Crystal record: Cd2In2AlGaO8 (C2/m)

Cd2In2AlGaO8 was derived from CdInGaO4 (Imma; itself made from CdIn2O4 by substitution) by replacing 50% of the Ga by Al in an ordered pattern.

VASP relaxed the cell in PBE, with PBE PAW potentials (O, Al, Ga_d, Cd, In_d), a 520 eV cutoff, Gaussian smearing of 0.02 eV. That geometry also served for the hybrid HSE06@PBE (GPAW). A copy was also relaxed with the machine-learned potential SevenNet-0.

Computing times, on virtual CPUs of a shared server
Method | k-points | One run
PBE (VASP) | 5×5×5 | not given
HSE06@PBE (GPAW) | 3×3×3 | 6.9 min on 4 CPUs
SevenNet-0 | n/a | under 1 s on 1 CPU
One run is the wall time to compute the 14-atom cell from scratch, at fixed geometry with those k-points, plus any analysis of its bands, orbitals and charges, which differs between methods.

data_Cd2In2AlGaO8
_symmetry_space_group_name_H-M 'C2/m'
_symmetry_Int_Tables_number 12
_cell_length_a 10.898
_cell_length_b 6.466
_cell_length_c 6.195
_cell_angle_alpha 90
_cell_angle_beta 124.27
_cell_angle_gamma 90
loop_
_atom_site_label
_atom_site_fract_x
_atom_site_fract_y
_atom_site_fract_z
O1 0.0061 0.2053 0.7646
O2 0.2167 0 0.2002
O3 0.2226 0 0.7413
Al1 0 0 0
Ga1 0 0 0.5
Cd1 0.6213 0 0.3742
In1 0.25 0.25 0

Al has 6 O at 1.95 to 2.00 Å; Cd has 4 O at 2.19 to 2.23 Å; In has 6 O at 2.18 to 2.22 Å.

Property | Method and value
Band gap (eV) | PBE gives 1.19, HSE06@PBE gives 2.60
Formation energy (eV/atom) | PBE gives −1.721, SevenNet-0 gives −1.750
Volume per atom (Å³) | PBE gives 12.88, SevenNet-0 gives 12.89
Bulk modulus (GPa) | SevenNet-0 gives 141
Harmonic-mean electron mass (m_e) | PBE gives 0.184

In PBE the gap is direct; the valence edge is mainly O p.

At 0 K, SevenNet-0 finds no imaginary vibration at the zone centre.